Relaxed structures from a DFT study of interstitial Zn in Sc2O3 (Ia-3)

They can include metastable forms and reference structures, such as a clean host or a free molecule. Learned potentials proposed many of the starting structures, and made any amorphous part.

A periodic cell (O96Sc64Zn), relaxed in r2SCAN:
161
Lattice="-9.8336 -9.8336 0 -9.8336 0 -9.8336 0 -9.8336 -9.8336" pbc="T T T"
O -11.325 -11.198 -18.712
Zn -18.572 -18.563 -18.566
O -13.834 -13.371 -18.367
O -16.051 -15.661 -18.252
Sc -12.641 -14.748 -17.193
Sc -11.935 -9.83 -17.196
Sc -14.747 -12.282 -16.846
Sc -9.746 -7.361 -16.782
O -16.034 -13.794 -16.13
O -13.456 -10.762 -16.139
O -15.665 -18.251 -16.049
O -13.798 -16.13 -16.032
O -10.773 -11.22 -16.03
O -8.493 -9.002 -15.939
O -18.255 -16.048 -15.662
O -13.353 -13.452 -15.682
O -11.207 -8.53 -15.712
Sc -12.285 -16.845 -14.745
Sc -14.749 -14.746 -14.747
Sc -9.826 -14.744 -14.738
Sc -17.195 -12.638 -14.749
Sc -12.29 -11.938 -14.74
Sc -14.74 -9.823 -14.744
Sc -9.836 -9.835 -14.7
Sc -7.369 -7.744 -14.703
O -13.374 -18.366 -13.832
O -16.132 -16.031 -13.796
O -11.224 -13.462 -13.812
O -8.437 -11.129 -13.772
O -13.343 -8.542 -13.819
O -10.764 -16.139 -13.455
O -15.684 -13.35 -13.453
O -13.815 -11.222 -13.463
O -10.767 -6.313 -13.455
O -13.455 -15.681 -13.351
O -18.369 -13.832 -13.372
O -8.895 -8.431 -13.401
O -8.545 -13.819 -13.34
O -11.128 -10.791 -13.328
O -6.197 -8.894 -13.345
Sc -14.751 -17.192 -12.639
Sc -9.829 -12.29 -12.628
Sc -16.847 -14.744 -12.283
Sc -11.941 -14.739 -12.287
Sc -12.63 -9.826 -12.29
Sc -7.723 -9.829 -12.27
Sc -2.881 -9.833 -12.346
Sc -11.943 -4.927 -12.297
Sc -9.833 -17.196 -11.933
Sc -14.742 -12.286 -11.939
Sc -4.929 -12.297 -11.941
Sc -9.823 -7.364 -11.918
O -11.202 -18.711 -11.322
O -8.533 -15.712 -11.204
O -13.465 -13.812 -11.222
O -18.714 -11.322 -11.2
O -16.032 -10.77 -11.222
O -6.187 -10.763 -11.22
O -11.106 -8.884 -11.218
O -8.535 -5.839 -11.215
O -10.793 -13.328 -11.125
O -8.888 -11.217 -11.104
O -13.774 -8.435 -11.13
O -3.997 -8.438 -11.121
O -5.848 -6.299 -11.112
O -10.788 -3.5 -11.131
O -11.224 -16.03 -10.771
O -16.142 -13.453 -10.762
O -6.316 -13.454 -10.765
O -13.331 -11.125 -10.792
O -3.504 -11.131 -10.787
O -11.221 -6.184 -10.764
O -8.426 -8.534 -10.745
Sc -4.93 -14.756 -9.835
Sc -14.747 -14.737 -9.824
Sc -9.838 -14.699 -9.834
Sc -12.293 -12.627 -9.826
Sc -17.199 -11.932 -9.831
Sc -7.367 -11.917 -9.821
Sc -14.702 -9.834 -9.835
Sc -9.823 -9.821 -9.822
Sc -4.905 -9.831 -9.822
Sc -12.271 -7.72 -9.829
Sc -2.469 -7.71 -9.845
Sc -7.365 -7.012 -9.821
Sc -9.824 -4.902 -9.832
Sc -12.348 -2.878 -9.834
Sc -7.365 -16.783 -9.743
O -15.941 -8.489 -9.003
O -8.434 -13.4 -8.893
O -11.221 -11.103 -8.886
O -6.296 -8.538 -8.888
O -13.346 -6.194 -8.896
O -3.515 -6.196 -8.895
O -8.438 -3.609 -8.88
O -0.929 -8.55 -8.646
O -8.649 -0.924 -8.552
O -9.006 -15.938 -8.49
O -13.822 -13.34 -8.543
O -15.715 -11.203 -8.531
O -5.841 -11.214 -8.533
O -10.747 -8.423 -8.534
O -8.891 -6.293 -8.539
O -11.132 -13.77 -8.435
O -8.536 -10.744 -8.424
O -13.404 -8.893 -8.431
O -3.612 -8.88 -8.435
O -6.199 -5.845 -8.428
O -11.123 -3.994 -8.439
Sc -9.831 -12.269 -7.721
Sc -14.706 -7.366 -7.745
Sc -4.909 -7.365 -7.72
Sc -9.848 -2.466 -7.71
Sc -7.748 -14.703 -7.367
Sc -11.921 -9.82 -7.364
Sc -7.015 -9.82 -7.363
Sc -16.787 -9.742 -7.364
Sc -7.722 -4.906 -7.365
Sc -2.8 -4.902 -7.372
Sc -9.823 -7.362 -7.013
Sc -4.929 -2.448 -7.018
O -13.457 -10.765 -6.314
O -8.541 -8.888 -6.293
O -11.114 -5.845 -6.3
O -1.293 -5.828 -6.298
O -6.207 -3.97 -6.301
O -8.898 -13.343 -6.194
O -10.766 -11.219 -6.185
O -5.848 -8.427 -6.196
O -3.974 -6.3 -6.205
O -8.898 -3.512 -6.196
O -3.53 -3.619 -5.855
O -6.302 -11.112 -5.846
O -11.217 -8.532 -5.839
O -8.43 -6.196 -5.847
O -6.301 -1.289 -5.829
Sc -12.3 -11.941 -4.928
Sc -14.759 -9.835 -4.929
Sc -9.834 -9.821 -4.902
Sc -7.368 -7.719 -4.906
Sc -2.452 -7.017 -4.926
Sc -4.918 -4.915 -4.916
Sc -0.004 -4.927 -4.923
Sc -7.374 -2.796 -4.904
O -8.441 -11.121 -3.995
O -6.303 -6.204 -3.971
O -1.404 -3.645 -3.998
O -8.882 -8.435 -3.61
O -5.857 -3.527 -3.62
O -4 -1.401 -3.646
O -11.133 -10.785 -3.501
O -6.199 -8.894 -3.513
O -3.622 -5.855 -3.528
Sc -9.836 -12.346 -2.879
Sc -4.905 -7.372 -2.797
Sc -7.713 -9.845 -2.467
Sc -7.02 -4.925 -2.45
O -3.648 -3.997 -1.402
O -5.831 -6.298 -1.29
O -8.553 -8.646 -0.925
Sc -0.331 -0.329 -0.329

A periodic cell (O96Sc64Zn, charge -2), relaxed in r2SCAN:
161
Lattice="-9.8336 -9.8336 0 -9.8336 0 -9.8336 0 -9.8336 -9.8336" pbc="T T T"
O -11.227 -11.094 -18.771
O -13.826 -13.352 -18.371
O -16.063 -15.716 -18.23
Zn -9.031 -9.311 -17.4
Sc -12.635 -14.722 -17.213
Sc -11.865 -9.755 -17.226
Sc -14.742 -12.265 -16.855
O -13.468 -10.75 -16.156
O -13.784 -16.116 -16.052
O -16.048 -13.798 -16.147
O -15.523 -18.264 -16.043
O -10.842 -11.328 -15.983
O -18.34 -16.123 -15.72
O -13.372 -13.456 -15.688
O -8.106 -9.432 -15.718
O -11.275 -8.463 -15.634
Sc -12.282 -16.847 -14.764
Sc -14.76 -14.752 -14.776
Sc -17.204 -12.635 -14.751
Sc -12.316 -11.937 -14.752
Sc -9.845 -9.845 -14.785
Sc -7.367 -7.782 -14.779
Sc -9.824 -4.929 -14.716
O -13.323 -18.375 -13.806
O -16.153 -16.041 -13.838
O -11.227 -13.462 -13.83
O -13.376 -8.522 -13.805
O -8.434 -11.179 -13.739
O -10.774 -16.127 -13.494
O -15.68 -13.357 -13.477
O -13.838 -11.197 -13.468
O -8.907 -8.422 -13.45
O -13.47 -15.687 -13.375
O -8.546 -13.845 -13.353
O -6.191 -8.905 -13.364
O -10.78 -6.292 -13.433
O -18.365 -13.799 -13.342
O -11.126 -10.783 -13.34
Sc -14.766 -17.212 -12.678
Sc -9.834 -12.286 -12.656
Sc -16.848 -14.757 -12.306
Sc -11.961 -14.719 -12.328
Sc -12.62 -9.816 -12.323
Sc -7.732 -9.841 -12.309
Sc -2.806 -9.84 -12.279
Sc -11.945 -4.904 -12.27
Sc -9.839 -17.171 -11.968
Sc -14.744 -12.281 -11.965
Sc -4.92 -12.303 -11.928
Sc -9.82 -7.372 -11.943
O -11.15 -18.663 -11.275
O -8.558 -15.694 -11.206
O -13.476 -13.805 -11.241
O -16.013 -10.771 -11.239
O -6.215 -10.784 -11.239
O -11.103 -8.887 -11.227
O -4.06 -8.481 -11.176
O -8.536 -5.848 -11.232
O -10.801 -13.311 -11.144
O -18.716 -11.202 -11.084
O -8.905 -11.226 -11.105
O -13.757 -8.424 -11.132
O -5.846 -6.309 -11.139
O -10.774 -3.512 -11.11
O -11.261 -15.971 -10.836
O -16.143 -13.462 -10.803
O -6.319 -13.465 -10.755
O -13.303 -11.127 -10.826
O -3.532 -11.123 -10.764
O -8.431 -8.544 -10.775
O -11.217 -6.193 -10.765
Sc -9.835 -14.692 -9.89
Sc -14.663 -9.84 -9.878
Sc -2.587 -7.624 -9.948
Sc -9.877 -19.544 -9.831
Sc -4.955 -14.774 -9.828
Sc -14.774 -14.728 -9.842
Sc -12.29 -12.638 -9.844
Sc -17.173 -11.947 -9.835
Sc -7.379 -11.926 -9.832
Sc -9.823 -9.832 -9.839
Sc -4.927 -9.834 -9.827
Sc -12.255 -7.718 -9.835
Sc -7.379 -7.017 -9.841
Sc -9.827 -4.899 -9.824
Sc -12.29 -2.796 -9.814
Sc -7.493 -16.986 -9.654
O -15.947 -8.55 -8.972
O -8.441 -13.414 -8.891
O -11.221 -11.123 -8.891
O -6.345 -8.54 -8.895
O -13.338 -6.188 -8.906
O -3.579 -6.168 -8.909
O -8.424 -3.666 -8.928
O -1.24 -8.126 -8.652
O -8.979 -15.963 -8.561
O -13.799 -13.366 -8.555
O -15.515 -11.267 -8.589
O -11.132 -13.803 -8.453
O -5.869 -11.224 -8.543
O -3.7 -8.887 -8.463
O -10.735 -8.436 -8.545
O -8.898 -6.312 -8.549
O -6.221 -5.846 -8.46
O -8.551 -10.757 -8.429
O -13.385 -8.899 -8.448
O -11.117 -3.957 -8.435
O -8.314 -1.143 -8.332
Sc -14.689 -7.358 -7.758
Sc -9.833 -12.297 -7.725
Sc -4.928 -7.379 -7.734
Sc -9.827 -2.407 -7.707
Sc -7.749 -14.747 -7.369
Sc -16.502 -9.859 -7.387
Sc -11.905 -9.833 -7.371
Sc -7.029 -9.826 -7.373
Sc -7.726 -4.903 -7.384
Sc -2.846 -4.897 -7.383
Sc -0.227 -7.175 -7.184
Sc -9.82 -7.367 -7.022
Sc -4.86 -2.486 -6.996
O -13.397 -10.775 -6.298
O -8.543 -8.894 -6.308
O -11.11 -5.846 -6.33
O -6.191 -4.008 -6.311
O -8.895 -13.373 -6.19
O -10.735 -11.23 -6.191
O -5.868 -8.426 -6.207
O -4.002 -6.303 -6.209
O -1.367 -5.706 -6.232
O -8.872 -3.513 -6.208
O -6.319 -11.11 -5.85
O -11.213 -8.538 -5.854
O -8.432 -6.202 -5.862
O -3.513 -3.63 -5.832
O -6.142 -1.38 -5.792
Sc -12.255 -11.948 -4.902
Sc -14.695 -9.855 -4.886
Sc -9.822 -9.826 -4.906
Sc -4.903 -9.81 -4.932
Sc -7.374 -7.72 -4.912
Sc -2.477 -6.985 -4.892
Sc -9.823 -4.896 -4.931
Sc -4.932 -4.921 -4.898
Sc -7.357 -2.8 -4.907
O -8.432 -11.118 -3.966
O -6.32 -6.207 -3.962
O -1.375 -3.618 -3.946
O -8.902 -8.425 -3.651
O -5.858 -3.537 -3.607
O -3.94 -1.417 -3.609
O -11.102 -10.768 -3.509
O -6.21 -8.888 -3.524
O -3.65 -5.838 -3.489
Sc -9.816 -12.276 -2.774
Sc -4.936 -7.369 -2.774
Sc -7.719 -9.823 -2.45
Sc -7.034 -4.949 -2.418
O -3.64 -3.981 -1.373
O -5.874 -6.333 -1.253
O -8.45 -8.528 -1.021

A periodic cell (O96Sc64Zn, charge -1, atomic moments summing to 0.7 μB), relaxed in r2SCAN:
161
Lattice="-9.8336 -9.8336 0 -9.8336 0 -9.8336 0 -9.8336 -9.8336" pbc="T T T"
O -11.208 -11.079 -18.751
O -13.821 -13.351 -18.375
O -16.056 -15.71 -18.245
Zn -9.034 -9.269 -17.44
Sc -12.639 -14.729 -17.212
Sc -11.902 -9.742 -17.235
Sc -14.741 -12.268 -16.859
O -16.044 -13.798 -16.153
O -13.453 -10.743 -16.161
O -13.793 -16.117 -16.052
O -15.55 -18.269 -16.04
O -10.793 -11.247 -16.012
O -18.346 -16.126 -15.744
O -13.362 -13.448 -15.692
O -8.156 -9.414 -15.747
O -11.207 -8.456 -15.674
Sc -12.287 -16.848 -14.766
Sc -14.759 -14.746 -14.774
Sc -17.204 -12.633 -14.753
Sc -12.295 -11.924 -14.77
Sc -7.376 -7.776 -14.773
Sc -9.842 -9.829 -14.715
Sc -9.818 -4.927 -14.711
O -13.331 -18.372 -13.809
O -16.161 -16.037 -13.843
O -11.221 -13.451 -13.84
O -13.358 -8.53 -13.816
O -8.433 -11.167 -13.737
O -10.779 -16.125 -13.494
O -15.684 -13.355 -13.477
O -13.82 -11.208 -13.477
O -13.473 -15.684 -13.376
O -8.544 -13.839 -13.354
O -6.198 -8.902 -13.365
O -8.902 -8.418 -13.438
O -10.776 -6.298 -13.435
O -18.367 -13.799 -13.344
O -11.123 -10.78 -13.34
Sc -14.772 -17.207 -12.679
Sc -9.827 -12.289 -12.651
Sc -16.852 -14.754 -12.305
Sc -11.965 -14.713 -12.333
Sc -12.626 -9.822 -12.312
Sc -7.723 -9.839 -12.291
Sc -2.816 -9.838 -12.288
Sc -11.942 -4.905 -12.272
Sc -9.842 -17.165 -11.973
Sc -14.747 -12.281 -11.967
Sc -4.918 -12.303 -11.928
Sc -9.825 -7.37 -11.93
O -11.159 -18.659 -11.285
O -8.552 -15.691 -11.225
O -13.48 -13.803 -11.242
O -16.023 -10.769 -11.235
O -6.211 -10.787 -11.235
O -11.109 -8.891 -11.225
O -4.066 -8.478 -11.177
O -8.541 -5.846 -11.23
O -10.802 -13.311 -11.147
O -18.727 -11.198 -11.088
O -8.902 -11.228 -11.101
O -13.77 -8.428 -11.134
O -5.851 -6.304 -11.14
O -10.774 -3.509 -11.108
O -11.259 -15.968 -10.837
O -16.153 -13.455 -10.8
O -6.315 -13.468 -10.758
O -13.318 -11.124 -10.818
O -3.526 -11.12 -10.761
O -8.436 -8.545 -10.768
O -11.222 -6.194 -10.763
Sc -2.597 -7.613 -9.956
Sc -9.906 -19.569 -9.891
Sc -9.834 -14.686 -9.901
Sc -14.682 -9.837 -9.874
Sc -4.941 -14.765 -9.829
Sc -14.781 -14.724 -9.844
Sc -12.295 -12.637 -9.844
Sc -17.182 -11.944 -9.831
Sc -7.379 -11.932 -9.828
Sc -9.826 -9.836 -9.833
Sc -4.933 -9.833 -9.828
Sc -12.264 -7.721 -9.833
Sc -7.381 -7.017 -9.84
Sc -9.829 -4.905 -9.827
Sc -12.291 -2.791 -9.818
Sc -7.447 -16.94 -9.728
O -15.992 -8.554 -8.957
O -8.442 -13.424 -8.893
O -11.226 -11.128 -8.889
O -6.349 -8.54 -8.894
O -13.343 -6.192 -8.905
O -3.587 -6.165 -8.911
O -8.432 -3.659 -8.919
O -8.955 -15.991 -8.59
O -13.804 -13.359 -8.555
O -15.542 -11.268 -8.579
O -1.262 -8.126 -8.645
O -11.132 -13.817 -8.457
O -5.869 -11.225 -8.542
O -3.71 -8.889 -8.46
O -10.746 -8.439 -8.544
O -8.902 -6.312 -8.548
O -6.225 -5.844 -8.459
O -8.552 -10.765 -8.426
O -13.406 -8.901 -8.447
O -11.121 -3.955 -8.434
O -8.354 -1.122 -8.327
Sc -14.701 -7.361 -7.755
Sc -9.836 -12.3 -7.723
Sc -4.937 -7.377 -7.732
Sc -9.828 -2.451 -7.708
Sc -7.738 -14.746 -7.375
Sc -16.512 -9.886 -7.361
Sc -11.914 -9.835 -7.37
Sc -7.031 -9.828 -7.373
Sc -7.726 -4.912 -7.38
Sc -2.858 -4.892 -7.387
Sc -0.257 -7.106 -7.218
Sc -9.824 -7.371 -7.024
Sc -4.862 -2.491 -6.993
O -13.408 -10.774 -6.297
O -8.545 -8.895 -6.306
O -11.114 -5.847 -6.33
O -6.196 -4.005 -6.308
O -8.892 -13.377 -6.193
O -10.74 -11.231 -6.191
O -5.866 -8.429 -6.205
O -3.996 -6.309 -6.209
O -1.376 -5.694 -6.224
O -8.881 -3.518 -6.205
O -6.309 -11.112 -5.85
O -11.217 -8.539 -5.853
O -8.433 -6.204 -5.86
O -3.518 -3.63 -5.834
O -6.153 -1.374 -5.791
Sc -12.258 -11.949 -4.903
Sc -9.825 -9.825 -4.907
Sc -4.905 -9.815 -4.931
Sc -7.374 -7.721 -4.914
Sc -2.468 -6.991 -4.893
Sc -9.825 -4.904 -4.929
Sc -4.929 -4.924 -4.901
Sc -7.361 -2.802 -4.904
Sc -4.863 -0.017 -4.879
O -8.432 -11.117 -3.965
O -6.314 -6.208 -3.965
O -1.374 -3.62 -3.948
O -8.898 -8.425 -3.644
O -5.854 -3.534 -3.611
O -3.945 -1.414 -3.609
O -11.107 -10.768 -3.508
O -6.202 -8.891 -3.523
O -3.64 -5.844 -3.497
Sc -9.82 -12.279 -2.782
Sc -4.928 -7.371 -2.785
Sc -7.719 -9.822 -2.454
Sc -7.027 -4.938 -2.433
O -3.633 -3.978 -1.374
O -5.875 -6.335 -1.259
O -8.457 -8.528 -1

A periodic cell (O96Sc64Zn, charge +1, atomic moments summing to 0.8 μB), relaxed in r2SCAN:
161
Lattice="-9.8336 -9.8336 0 -9.8336 0 -9.8336 0 -9.8336 -9.8336" pbc="T T T"
O -11.305 -11.185 -18.713
Zn -18.545 -18.543 -18.543
O -13.828 -13.37 -18.367
O -16.049 -15.671 -18.275
Sc -12.638 -14.754 -17.194
Sc -11.935 -9.835 -17.19
Sc -14.749 -12.286 -16.846
Sc -9.841 -7.315 -16.754
O -16.039 -13.809 -16.139
O -13.454 -10.765 -16.139
O -8.528 -8.96 -16.052
O -15.672 -18.276 -16.047
O -13.81 -16.14 -16.037
O -10.771 -11.221 -16.031
O -18.277 -16.048 -15.67
O -13.354 -13.46 -15.686
O -11.226 -8.528 -15.697
Sc -17.196 -12.637 -14.753
Sc -12.287 -16.847 -14.748
Sc -14.746 -14.746 -14.745
Sc -9.831 -14.748 -14.744
Sc -12.294 -11.946 -14.739
Sc -14.745 -9.831 -14.747
Sc -9.835 -9.84 -14.716
Sc -7.369 -7.74 -14.724
Sc -9.835 -4.912 -14.741
O -13.371 -18.368 -13.826
O -16.141 -16.038 -13.808
O -11.224 -13.463 -13.809
O -8.437 -11.126 -13.794
O -13.35 -8.543 -13.813
O -10.765 -16.14 -13.453
O -15.687 -13.354 -13.459
O -13.811 -11.223 -13.462
O -10.769 -6.312 -13.455
O -13.46 -15.688 -13.354
O -18.368 -13.828 -13.369
O -6.199 -8.894 -13.352
O -8.893 -8.434 -13.438
O -8.544 -13.815 -13.348
O -11.124 -10.781 -13.341
Sc -14.754 -17.196 -12.636
Sc -9.831 -12.289 -12.632
Sc -16.847 -14.749 -12.285
Sc -11.947 -14.741 -12.292
Sc -12.633 -9.831 -12.288
Sc -7.72 -9.83 -12.278
Sc -2.87 -9.834 -12.337
Sc -11.939 -4.924 -12.291
Sc -9.836 -17.191 -11.934
Sc -14.741 -12.293 -11.945
Sc -4.925 -12.292 -11.938
Sc -9.825 -7.368 -11.927
O -11.186 -18.714 -11.303
O -8.529 -15.699 -11.224
O -13.463 -13.811 -11.223
O -18.714 -11.305 -11.185
O -16.032 -10.77 -11.22
O -6.19 -10.764 -11.221
O -11.113 -8.887 -11.22
O -8.536 -5.843 -11.22
O -10.781 -13.343 -11.123
O -8.888 -11.221 -11.112
O -13.795 -8.436 -11.124
O -3.988 -8.434 -11.117
O -5.852 -6.303 -11.114
O -10.782 -3.499 -11.127
O -11.221 -16.032 -10.77
O -16.14 -13.454 -10.764
O -6.312 -13.456 -10.768
O -13.343 -11.124 -10.781
O -3.5 -11.128 -10.781
O -8.429 -8.539 -10.76
O -11.222 -6.19 -10.764
Sc -7.315 -16.756 -9.84
Sc -14.748 -14.745 -9.83
Sc -9.84 -14.717 -9.834
Sc -4.913 -14.742 -9.833
Sc -12.289 -12.633 -9.83
Sc -17.191 -11.935 -9.835
Sc -7.369 -11.928 -9.824
Sc -14.717 -9.835 -9.839
Sc -9.825 -9.825 -9.824
Sc -4.906 -9.835 -9.823
Sc -12.279 -7.72 -9.829
Sc -2.469 -7.709 -9.845
Sc -7.37 -7.02 -9.824
Sc -9.824 -4.905 -9.834
Sc -12.338 -2.87 -9.833
O -16.053 -8.526 -8.96
O -8.435 -13.439 -8.891
O -11.222 -11.113 -8.886
O -6.294 -8.542 -8.889
O -13.354 -6.198 -8.894
O -3.514 -6.2 -8.896
O -8.442 -3.594 -8.879
O -0.879 -8.524 -8.606
O -8.96 -16.054 -8.526
O -13.815 -13.349 -8.543
O -15.699 -11.225 -8.528
O -5.843 -11.221 -8.536
O -10.761 -8.43 -8.538
O -8.891 -6.293 -8.541
O -8.608 -0.878 -8.524
O -11.126 -13.795 -8.435
O -8.54 -10.762 -8.429
O -13.439 -8.893 -8.433
O -3.595 -8.881 -8.44
O -6.199 -5.849 -8.431
O -11.119 -3.988 -8.433
Sc -9.831 -12.279 -7.719
Sc -14.725 -7.369 -7.739
Sc -4.911 -7.37 -7.721
Sc -9.847 -2.469 -7.708
Sc -7.741 -14.725 -7.368
Sc -11.928 -9.825 -7.367
Sc -7.021 -9.825 -7.369
Sc -7.723 -4.91 -7.369
Sc -2.813 -4.902 -7.375
Sc -16.757 -9.839 -7.315
Sc -9.826 -7.369 -7.019
Sc -4.909 -2.468 -7.014
O -13.456 -10.769 -6.311
O -8.543 -8.891 -6.293
O -11.116 -5.851 -6.303
O -1.303 -5.822 -6.291
O -6.205 -3.975 -6.301
O -8.895 -13.353 -6.197
O -10.765 -11.222 -6.189
O -5.85 -8.432 -6.197
O -3.977 -6.303 -6.203
O -8.898 -3.513 -6.198
O -6.304 -11.116 -5.851
O -3.524 -3.623 -5.851
O -11.221 -8.536 -5.842
O -8.433 -6.199 -5.849
O -6.293 -1.302 -5.822
Sc -12.292 -11.939 -4.923
Sc -9.836 -9.824 -4.904
Sc -7.371 -7.722 -4.909
Sc -2.468 -7.015 -4.907
Sc -4.917 -4.916 -4.915
Sc -7.377 -2.812 -4.901
Sc -4.909 -0.001 -4.912
O -8.435 -11.119 -3.987
O -6.304 -6.204 -3.975
O -1.402 -3.64 -3.991
O -8.881 -8.441 -3.593
O -5.853 -3.524 -3.622
O -3.992 -1.402 -3.64
O -11.128 -10.782 -3.498
O -6.2 -8.896 -3.513
O -3.623 -5.853 -3.523
Sc -9.835 -12.338 -2.869
Sc -4.903 -7.377 -2.811
Sc -7.709 -9.846 -2.468
Sc -7.015 -4.908 -2.467
O -3.641 -3.992 -1.401
O -5.823 -6.292 -1.302
O -8.524 -8.608 -0.877
Sc -0.309 -0.309 -0.308

A periodic cell (O48Sc32Zn, charge +2), relaxed in r2SCAN:
81
Lattice="0 0 -9.8336 0 9.8336 0 9.8336 0 0" pbc="T T T"
Sc 0.038 0.007 -9.83
Zn 7.382 4.723 -9.831
Sc 4.716 4.968 -9.77
O 3.51 1.274 -8.89
O 6.282 3.57 -8.862
O 1.423 6.218 -8.891
O 8.464 8.562 -8.872
O 0.935 3.543 -8.579
O 3.977 8.436 -8.555
O 8.9 1.373 -8.543
O 8.507 5.761 -8.533
O 5.875 6.322 -8.532
O 6.196 0.896 -8.445
O 3.606 3.949 -8.399
O 1.283 8.877 -8.425
Sc 4.894 2.419 -7.697
Sc 0.014 7.381 -7.721
Sc 2.796 9.823 -7.36
Sc 7.726 0.003 -7.339
Sc 2.105 4.91 -7.344
Sc 6.987 4.951 -7.199
Sc 9.83 2.462 -7.046
Sc 4.902 7.395 -7.021
O 1.282 0.945 -6.325
O 8.536 3.994 -6.31
O 3.623 5.859 -6.312
O 6.202 8.899 -6.304
O 3.974 1.385 -6.202
O 5.838 3.524 -6.192
O 0.93 6.315 -6.215
O 8.9 8.432 -6.218
O 8.44 1.294 -5.859
O 1.393 3.624 -5.865
O 3.516 8.546 -5.853
O 6.285 6.222 -5.8
Sc 2.454 2.104 -4.922
Sc 7.372 2.783 -4.923
Sc 0.032 4.911 -4.935
Sc 4.874 4.912 -4.903
Sc 2.454 7.035 -4.916
Sc 7.371 7.756 -4.918
Sc 0.01 9.832 -4.933
Sc 4.9 9.832 -4.909
O 6.301 1.297 -3.982
O 3.512 3.623 -3.975
O 8.457 6.22 -4.036
O 1.393 8.549 -3.987
O 0.934 1.387 -3.639
O 8.904 3.519 -3.648
O 3.977 6.311 -3.621
O 5.844 8.436 -3.622
O 3.626 0.949 -3.517
O 6.205 3.99 -3.534
O 1.283 5.853 -3.524
O 8.543 8.903 -3.538
Sc 4.913 2.462 -2.794
Sc 0.005 7.394 -2.817
Sc 7.75 4.941 -2.64
Sc 7.019 0.008 -2.501
Sc 2.806 4.905 -2.491
Sc 2.113 9.827 -2.481
Sc 0.012 2.417 -2.14
Sc 4.896 7.383 -2.12
O 8.548 0.897 -1.393
O 1.305 3.945 -1.438
O 3.628 8.881 -1.417
O 5.845 1.378 -1.295
O 3.975 3.539 -1.259
O 6.242 5.751 -1.302
O 8.868 6.314 -1.308
O 0.933 8.438 -1.287
O 8.463 3.566 -0.977
O 6.282 8.561 -0.972
O 1.4 1.275 -0.948
O 3.487 6.219 -0.949
Sc 0.2 4.971 -0.071
Sc 4.874 0.008 -0.009
Sc 7.372 1.944 0
Sc 2.455 2.767 0
Sc 7.372 7.23 -0.004
Sc 2.457 7.758 -0.006

A periodic cell (O48Sc32Zn), relaxed in r2SCAN:
81
Lattice="0 0 -9.8336 0 9.8336 0 9.8336 0 0" pbc="T T T"
Sc 7.361 2.074 -9.828
Sc 0.036 4.916 -9.824
Sc 4.883 4.909 -9.793
Sc 7.363 7.002 -9.821
O 3.525 1.262 -8.947
O 6.303 3.599 -8.891
O 1.406 6.205 -8.935
O 8.443 8.537 -8.925
O 8.901 1.375 -8.566
O 0.928 3.507 -8.572
O 3.976 8.426 -8.578
O 6.201 0.902 -8.484
O 8.553 5.847 -8.451
O 5.848 6.315 -8.519
O 1.293 8.883 -8.483
O 3.602 3.929 -8.425
Sc 4.912 2.418 -7.773
Sc 0.007 7.378 -7.749
Sc 7.738 0.011 -7.425
Sc 2.07 4.906 -7.423
Sc 7.026 4.904 -7.395
Sc 2.793 9.831 -7.426
Sc 9.816 2.457 -7.053
Sc 4.91 7.402 -7.041
O 3.582 5.876 -6.402
O 6.194 8.941 -6.355
O 1.269 0.935 -6.35
O 3.924 1.432 -6.252
O 8.539 3.967 -6.322
O 8.927 8.492 -6.259
O 5.828 3.499 -6.237
O 0.938 6.3 -6.246
O 8.425 1.295 -5.876
O 1.406 3.616 -5.899
O 6.285 6.198 -5.905
O 3.502 8.568 -5.896
Sc 4.663 4.778 -5.096
Sc 4.879 0.067 -4.954
Sc 2.426 7.051 -4.952
Sc 7.384 7.945 -4.952
Sc 0.008 0.026 -4.946
Sc 2.416 2.086 -4.945
Sc 7.371 2.818 -4.93
Sc 0.02 4.908 -4.933
O 8.567 6.271 -4.176
O 6.293 1.344 -4.005
O 3.457 3.602 -3.983
O 1.374 8.549 -4.012
Zn 6.491 5.996 -3.91
O 3.878 6.275 -3.709
O 5.754 8.647 -3.654
O 0.922 1.391 -3.649
O 8.881 3.525 -3.6
O 6.192 3.977 -3.561
O 8.526 8.953 -3.554
O 3.602 0.968 -3.549
O 1.269 5.853 -3.531
Sc 9.815 7.371 -2.864
Sc 4.896 2.461 -2.815
Sc 6.987 0.031 -2.481
Sc 2.786 4.933 -2.463
Sc 2.12 9.809 -2.482
Sc 7.799 4.826 -2.282
Sc 5.04 7.277 -2.21
Sc 0.016 2.426 -2.114
O 8.536 0.935 -1.406
O 1.281 3.968 -1.408
O 3.626 8.891 -1.436
O 5.841 1.393 -1.308
O 3.958 3.519 -1.295
O 8.909 6.277 -1.321
O 0.929 8.422 -1.328
O 6.251 5.694 -1.204
O 1.395 1.265 -0.967
O 3.552 6.2 -0.978
O 6.324 8.498 -0.987
O 8.488 3.576 -0.857
Sc 2.482 7.722 -0.064
Sc 4.903 9.785 -0.057
Sc 2.455 2.783 -0.028
Sc 9.831 9.806 -0.041
